Relaxed structures: Y2PtPd3In2

In Y2PtPd3In2, one In atom in 8 (next to 6 Pd) was replaced by Ge, Cd or Pb. All runs used one cell of 32 atoms, in which the atoms and the lattice relaxed.

Y2PtPd3In2 (P3m1), relaxed in r2SCAN (VASP):
{"group": "P3m1", "cell": {"a": 4.569, "c": 8.96}, "sites": [["In", "1c", "2/3", "1/3", 0.2556], ["In", "1c", "2/3", "1/3", 0.7548], ["Pd", "1a", 0, 0, 0.3395], ["Pd", "1a", 0, 0, 0.6637], ["Pd", "1b", "1/3", "2/3", 0.1699], ["Pt", "1b", "1/3", "2/3", 0.8433], ["Y", "1a", 0, 0, 0.0004], ["Y", "1b", "1/3", "2/3", 0.5063]]}

Y2PtPd3In2 (P3m1), relaxed in PBEsol (VASP):
{"group": "P3m1", "cell": {"a": 4.54, "c": 8.824}, "sites": [["In", "1a", 0, 0, 0.2453], ["In", "1a", 0, 0, 0.7447], ["Pd", "1b", "1/3", "2/3", 0.3356], ["Pd", "1b", "1/3", "2/3", 0.6606], ["Pd", "1c", "2/3", "1/3", 0.8302], ["Pt", "1c", "2/3", "1/3", 0.1569], ["Y", "1b", "1/3", "2/3", 0.9991], ["Y", "1c", "2/3", "1/3", 0.4941]]}

Ge substituting for In (next to 6 Pd) in Y2PtPd3In2 (P3m1), 1 in 8, relaxed in r2SCAN (VASP):
{"group": "P3m1", "cell": {"a": 9.088, "c": 8.968}, "sites": [["Ge", "1b", "1/3", "2/3", 0.7432], ["In", "1b", "1/3", "2/3", 0.2454], ["In", "3d", 0.3334, 0.1667, 0.2448], ["In", "3d", 0.3334, 0.1667, 0.7448], ["Pd", "1a", 0, 0, 0.338], ["Pd", "1a", 0, 0, 0.6626], ["Pd", "1c", "2/3", "1/3", 0.8282], ["Pd", "3d", 0.0115, 0.5057, 0.6622], ["Pd", "3d", 0.1725, 0.345, 0.8284], ["Pd", "3d", 0.5003, 0.0006, 0.3363], ["Pt", "1c", "2/3", "1/3", 0.1552], ["Pt", "3d", 0.1664, 0.3328, 0.1566], ["Y", "1a", 0, 0, 0.9974], ["Y", "1c", "2/3", "1/3", 0.4957], ["Y", "3d", 0.0034, 0.5017, 0.9983], ["Y", "3d", 0.1683, 0.3365, 0.4951]]}

Ge substituting for In (next to 6 Pd) in Y2PtPd3In2 (P3m1), 1 in 8, relaxed in PBEsol (VASP):
{"group": "P3m1", "cell": {"a": 9.029, "c": 8.836}, "sites": [["Ge", "1a", 0, 0, 0.7433], ["In", "1a", 0, 0, 0.2459], ["In", "3d", 0, 0.5, 0.2453], ["In", "3d", 0.0001, 0.5, 0.7447], ["Pd", "1b", "1/3", "2/3", 0.8289], ["Pd", "1c", "2/3", "1/3", 0.3369], ["Pd", "1c", "2/3", "1/3", 0.662], ["Pd", "3d", 0.1609, 0.3219, 0.6623], ["Pd", "3d", 0.167, 0.334, 0.3359], ["Pd", "3d", 0.3217, 0.1608, 0.8286], ["Pt", "1b", "1/3", "2/3", 0.1558], ["Pt", "3d", 0.3339, 0.1669, 0.1565], ["Y", "1b", "1/3", "2/3", 0.496], ["Y", "1c", "2/3", "1/3", 0.997], ["Y", "3d", 0.1652, 0.3304, 0.9981], ["Y", "3d", 0.3306, 0.1653, 0.4951]]}

Cd substituting for In (next to 6 Pd) in Y2PtPd3In2 (P3m1), 1 in 8, relaxed in r2SCAN (VASP):
{"group": "P3m1", "cell": {"a": 9.141, "c": 8.951}, "sites": [["Cd", "1c", "2/3", "1/3", 0.2544], ["In", "1c", "2/3", "1/3", 0.7555], ["In", "3d", 0.1666, 0.3333, 0.7551], ["In", "3d", 0.1667, 0.3333, 0.2555], ["Pd", "1a", 0, 0, 0.3411], ["Pd", "1a", 0, 0, 0.664], ["Pd", "1b", "1/3", "2/3", 0.1682], ["Pd", "3d", 0.0023, 0.5012, 0.3396], ["Pd", "3d", 0.3307, 0.1654, 0.1698], ["Pd", "3d", 0.5001, 0.0001, 0.6639], ["Pt", "1b", "1/3", "2/3", 0.843], ["Pt", "3d", 0.3335, 0.1668, 0.8432], ["Y", "1a", 0, 0, 0.0005], ["Y", "1b", "1/3", "2/3", 0.5062], ["Y", "3d", 0.3353, 0.1676, 0.5058], ["Y", "3d", 0.5007, 0.0013, 0.0009]]}

Cd substituting for In (next to 6 Pd) in Y2PtPd3In2 (P3m1), 1 in 8, relaxed in PBEsol (VASP):
{"group": "P3m1", "cell": {"a": 9.082, "c": 8.812}, "sites": [["Cd", "1b", "1/3", "2/3", 0.7453], ["In", "1b", "1/3", "2/3", 0.245], ["In", "3d", 0.3333, 0.1666, 0.2453], ["In", "3d", 0.3333, 0.1667, 0.7445], ["Pd", "1a", 0, 0, 0.3356], ["Pd", "1a", 0, 0, 0.6594], ["Pd", "1c", "2/3", "1/3", 0.8316], ["Pd", "3d", 0.0001, 0.5, 0.3352], ["Pd", "3d", 0.1655, 0.331, 0.8304], ["Pd", "3d", 0.5011, 0.0021, 0.6603], ["Pt", "1c", "2/3", "1/3", 0.157], ["Pt", "3d", 0.1667, 0.3335, 0.1573], ["Y", "1a", 0, 0, 0.999], ["Y", "1c", "2/3", "1/3", 0.4942], ["Y", "3d", 0.0016, 0.5008, 0.9983], ["Y", "3d", 0.1677, 0.3355, 0.4948]]}

Pb substituting for In (next to 6 Pd) in Y2PtPd3In2 (P3m1), 1 in 8, relaxed in r2SCAN (VASP):
{"group": "P3m1", "cell": {"a": 9.163, "c": 8.949}, "sites": [["In", "1b", "1/3", "2/3", 0.7556], ["In", "3d", 0.3333, 0.1666, 0.2553], ["In", "3d", 0.3334, 0.1667, 0.7553], ["Pb", "1b", "1/3", "2/3", 0.255], ["Pd", "1a", 0, 0, 0.3382], ["Pd", "1a", 0, 0, 0.6632], ["Pd", "1c", "2/3", "1/3", 0.1716], ["Pd", "3d", 0.0004, 0.5002, 0.6649], ["Pd", "3d", 0.1641, 0.3283, 0.1673], ["Pd", "3d", 0.5024, 0.0047, 0.3418], ["Pt", "1c", "2/3", "1/3", 0.8441], ["Pt", "3d", 0.1668, 0.3336, 0.8422], ["Y", "1a", 0, 0, 0.9996], ["Y", "1c", "2/3", "1/3", 0.5073], ["Y", "3d", 0.166, 0.3319, 0.5063], ["Y", "3d", 0.5006, 0.0012, 0.0002]]}

Pb substituting for In (next to 6 Pd) in Y2PtPd3In2 (P3m1), 1 in 8, relaxed in PBEsol (VASP):
{"group": "P3m1", "cell": {"a": 9.102, "c": 8.818}, "sites": [["In", "1a", 0, 0, 0.2451], ["In", "3d", 0.0001, 0.5, 0.2451], ["In", "3d", 0.5, 0, 0.7447], ["Pb", "1a", 0, 0, 0.7448], ["Pd", "1b", "1/3", "2/3", 0.8288], ["Pd", "1c", "2/3", "1/3", 0.3362], ["Pd", "1c", "2/3", "1/3", 0.6618], ["Pd", "3d", 0.1665, 0.333, 0.3346], ["Pd", "3d", 0.1689, 0.3379, 0.6584], ["Pd", "3d", 0.3381, 0.169, 0.8326], ["Pt", "1b", "1/3", "2/3", 0.1561], ["Pt", "3d", 0.3331, 0.1666, 0.1579], ["Y", "1b", "1/3", "2/3", 0.4929], ["Y", "1c", "2/3", "1/3", 0], ["Y", "3d", 0.1673, 0.3346, 0.9993], ["Y", "3d", 0.3349, 0.1675, 0.494]]}
